Relaxed structures: ZrTiCoSi2

Films of ZrTiCoSi2 with (100) faces were cut to different thicknesses. Each has the bulk's composition, and bare surfaces. The in-plane lattice was held at the bulk's, and all atoms relaxed.

ZrTiCoSi2 (I-4m2), spin-polarized, relaxed in PBE (VASP):
{"group": "I-4m2", "cell": {"a": 3.802, "c": 10.684}, "sites": [["Co", "2d", 0, 0.5, 0.75], ["Si", "4e", 0, 0, 0.3915], ["Ti", "2c", 0, 0.5, 0.25], ["Zr", "2a", 0, 0, 0]]}

ZrTiCoSi2 (I-4m2), spin-polarized, relaxed in PBEsol (CP2K):
{"group": "I-4m2", "cell": {"a": 3.761, "c": 10.636}, "sites": [["Co", "2d", 0, 0.5, 0.75], ["Si", "4e", 0, 0, 0.3915], ["Ti", "2c", 0, 0.5, 0.25], ["Zr", "2a", 0, 0, 0]]}

The (100) surface of ZrTiCoSi2 (I-4m2), 3.8 Å film, spin-polarized, relaxed in PBE (VASP):
10
Lattice="3.8017 0 0 0 10.6839 0 0 0 14.9008" pbc="T T F"
Ti 0 2.576 5.813
Si 1.901 0.884 5.866
Si 1.901 9.308 6.968
Zr 1.901 5.799 7.16
Co 1.901 2.801 7.33
Co 0 8.143 7.571
Zr 0 0.457 7.741
Si 0 3.966 7.933
Si 0 6.226 9.035
Ti 1.901 7.918 9.088

The (100) surface of ZrTiCoSi2 (I-4m2), 3.8 Å film, spin-polarized, relaxed in PBEsol (CP2K):
10
Lattice="3.7613 0 0 0 10.6363 0 0 0 14.9008" pbc="T T F"
Ti 0 2.583 5.822
Si 1.881 0.88 5.852
Si 1.881 9.256 6.95
Zr 1.881 5.772 7.167
Co 1.881 2.783 7.32
Co 0 8.101 7.581
Zr 0 0.454 7.734
Si 0 3.937 7.951
Si 0 6.198 9.049
Ti 1.881 7.901 9.079

The (100) surface of ZrTiCoSi2 (I-4m2), 5.7 Å film, spin-polarized, relaxed in PBE (VASP):
15
Lattice="3.8017 0 0 0 10.6839 0 0 0 16.8017" pbc="T T F"
Ti 0 2.792 6.162
Si 1.901 9.513 6.389
Si 1.901 1.193 6.551
Zr 1.901 5.175 6.806
Co 0 8.177 6.863
Zr 0 0.134 8.401
Co 1.901 2.639 8.401
Si 0 3.906 8.401
Si 0 6.36 8.401
Ti 1.901 8.046 8.401
Co 0 8.177 9.938
Zr 1.901 5.175 9.996
Si 1.901 1.193 10.251
Si 1.901 9.513 10.413
Ti 0 2.792 10.64

The (100) surface of ZrTiCoSi2 (I-4m2), 7.6 Å film, spin-polarized, relaxed in PBE (VASP):
20
Lattice="3.8017 0 0 0 10.6839 0 0 0 18.7025" pbc="T T F"
Ti 0 2.826 6.19
Si 1.901 9.545 6.28
Si 1.901 1.207 6.525
Zr 1.901 5.223 6.849
Co 0 8.163 6.797
Ti 1.901 8.012 8.244
Zr 0 0.005 8.352
Co 1.901 2.658 8.401
Si 0 4.017 8.4
Si 0 6.422 8.509
Si 1.901 1.08 10.194
Co 0 7.999 10.302
Si 1.901 9.359 10.303
Zr 1.901 5.347 10.351
Ti 0 2.67 10.459
Co 1.901 2.821 11.905
Zr 0 10.565 11.853
Si 0 6.549 12.177
Si 0 4.203 12.422
Ti 1.901 8.167 12.513

The (100) surface of ZrTiCoSi2 (I-4m2), 7.6 Å film, spin-polarized, relaxed in PBEsol (CP2K):
20
Lattice="3.7613 0 0 0 10.6363 0 0 0 18.7025" pbc="T T F"
Ti 0 2.825 6.205
Si 1.881 9.496 6.286
Si 1.881 1.206 6.558
Co 0 8.124 6.826
Zr 1.881 5.208 6.862
Ti 1.881 7.977 8.246
Co 1.881 2.646 8.408
Si 0 3.994 8.411
Zr 0 10.63 8.357
Si 0 6.392 8.532
Si 1.881 1.074 10.171
Zr 1.881 5.312 10.345
Co 0 7.965 10.295
Si 1.881 9.312 10.292
Ti 0 2.659 10.457
Zr 0 10.526 11.841
Co 1.881 2.806 11.876
Si 0 6.524 12.145
Si 0 4.178 12.417
Ti 1.881 8.144 12.498
